SrGeSb2O8 (C2/m)

SrGeSb2O8 was modelled from SrGeP2O8 (C2/m) by replacing P by Sb.

r2SCAN: meta-GGA DFT, gave the structure
HSE06: hybrid DFT, relaxed for itself
PBEsol: plane-wave DFT, relaxed for itself
MACE-MPA-0: machine-learned potential, relaxed for itself

Computing times, on virtual CPUs of a shared AMD EPYC server
Method | k-points | One run
r2SCAN | 7×7×4 | 89 s on 1 CPU
PBEsol | 7×7×4 | 69 s on 1 CPU
r2SCAN+D3(BJ)-ATM | 7×7×4 | 35 s on 1 CPU
HSE06 | 4×4×2 | 52 s on 1 CPU
CAM-B3LYP | 4×4×2 | 62 s on 1 CPU
MACE-MPA-0 | n/a | under 1 s on 1 CPU
One run is the wall time to compute the 12-atom cell from scratch, at fixed geometry with those k-points, plus any analysis of its bands, orbitals and charges, which differs between methods. Semilocal runs correct the energies, forces and stresses of HSE06 and CAM-B3LYP for a coarse k-mesh, and a single run's time leaves them out.

Spin-orbit coupling is left out of the properties listed below, though the crystal holds Sb. The HSE06 k-mesh is coarse, which can put its gap about 0.05 eV off.

Monoclinic, C2/m (No. 12), with a = 8.170 Å, b = 5.651 Å, c = 7.430 Å, β = 93.1°
O 4i (0.226, 0, 0.500), 4i (0.695, 0, 0.059), 8j (0.006, 0.229, 0.690)
Sb 4i (0.632, 0, 0.293)
Ge 2c (0, 0, 1/2)
Sr 2a (0, 0, 0)

Sr has 6 O at 2.55 to 2.65 Å; Ge has 6 O at 1.84 to 1.91 Å; Sb has 4 O at 1.84 to 1.91 Å.

Property | r2SCAN | HSE06 | PBEsol | MACE-MPA-0
Band gap (eV) | 2.36 | 3.57 | 1.66 | n/a
Formation energy (eV/atom) | −1.742 | −1.599 | −1.630 | −1.753
Volume per atom (Å³) | 14.27 | 14.56 | 14.23 | 15.09
Bulk modulus (GPa) | n/a | 52 | 51 | 50
Harmonic-mean electron mass (m_e) | 0.390 | 0.399 | 0.360 | n/a
Long-wavelength refractive index | 1.87 | n/a | 1.98 | n/a
Shear modulus (GPa) | n/a | 35 | 31 | 31
Debye temperature from elasticity (K) | n/a | 357 | 333 | 339

In r2SCAN the gap is indirect; the valence edge is mainly O p. CAM-B3LYP typically makes a semiconductor's gap 2.5 eV too wide. The hybrid CAM-B3LYP in a DFT program disagrees on the band gap, giving 6.69 eV.

At 0 K, r2SCAN finds it unstable, with imaginary vibration at the zone centre (down to 48i cm⁻¹).